Relaxed structures: CF4

In CF4, every C atom was replaced by Si, Ge or Sn. Each began in the structure of CF4, and the atoms and the lattice relaxed within its symmetry.

CF4 (C2/c), relaxed in vdW-DF-cx (SIESTA):
{"group": "C2/c", "cell": {"a": 8.308, "b": 4.323, "c": 8.038, "beta": 118.33}, "sites": [["C", "4e", 0, 0.0772, 0.75], ["F", "8f", 0.0257, 0.2583, 0.8978], ["F", "8f", 0.1489, 0.1032, 0.3002]]}

SiF4 (C2/c), relaxed in rVV10 (our DFT code):
{"group": "C2/c", "cell": {"a": 8.846, "b": 4.284, "c": 8.236, "beta": 117.02}, "sites": [["F", "8f", 0.1144, 0.0234, 0.4173], ["F", "8f", 0.116, 0.452, 0.1966], ["Si", "4e", 0, 0.2379, 0.25]]}

SiF4 (C2/c), relaxed in vdW-DF-cx (SIESTA):
{"group": "C2/c", "cell": {"a": 8.738, "b": 4.048, "c": 7.872, "beta": 116.8}, "sites": [["F", "8f", 0.1185, 0.0287, 0.1924], ["F", "8f", 0.1187, 0.4869, 0.4259], ["Si", "4e", 0, 0.2572, 0.25]]}

GeF4 (C2/c), relaxed in rVV10 (our DFT code):
{"group": "C2/c", "cell": {"a": 9.017, "b": 4.31, "c": 8.237, "beta": 116.88}, "sites": [["F", "8f", 0.1223, 0.0124, 0.4312], ["F", "8f", 0.1228, 0.4816, 0.1906], ["Ge", "4e", 0, 0.2471, 0.25]]}

GeF4 (C2/c), relaxed in vdW-DF-cx (SIESTA):
{"group": "C2/c", "cell": {"a": 9.379, "b": 4.334, "c": 8.473, "beta": 117.0}, "sites": [["F", "8f", 0.1193, 0.0231, 0.1921], ["F", "8f", 0.1199, 0.4885, 0.4275], ["Ge", "4e", 0, 0.2556, 0.25]]}

SnF4 (C2/c), relaxed in r2SCAN+D3(BJ) (our DFT code) (doubtful):
{"group": "C2/c", "cell": {"a": 6.583, "b": 4.868, "c": 6.835, "beta": 93.82}, "sites": [["F", "8f", 0.0591, 0.2178, 0.4664], ["F", "8f", 0.2099, 0.3546, 0.8036], ["Sn", "4e", 0, 0.0593, 0.75]]}

SnF4 (C2/c), relaxed in rVV10 (our DFT code):
{"group": "C2/c", "cell": {"a": 6.788, "b": 4.935, "c": 6.985, "beta": 94.49}, "sites": [["F", "8f", 0.0614, 0.2185, 0.4632], ["F", "8f", 0.2077, 0.3483, 0.807], ["Sn", "4e", 0, 0.0588, 0.75]]}

SnF4 (C2/c), relaxed in HSE06+D3 (VASP):
{"group": "C2/c", "cell": {"a": 6.666, "b": 4.893, "c": 6.901, "beta": 94.07}, "sites": [["F", "8f", 0.0598, 0.2144, 0.464], ["F", "8f", 0.2089, 0.3425, 0.8035], ["Sn", "4e", 0, 0.0563, 0.75]]}

SnF4 (C2/c), relaxed in vdW-DF-cx (SIESTA):
{"group": "C2/c", "cell": {"a": 6.729, "b": 4.954, "c": 6.946, "beta": 94.6}, "sites": [["F", "8f", 0.0605, 0.2213, 0.4651], ["F", "8f", 0.2073, 0.3611, 0.8069], ["Sn", "4e", 0, 0.061, 0.75]]}
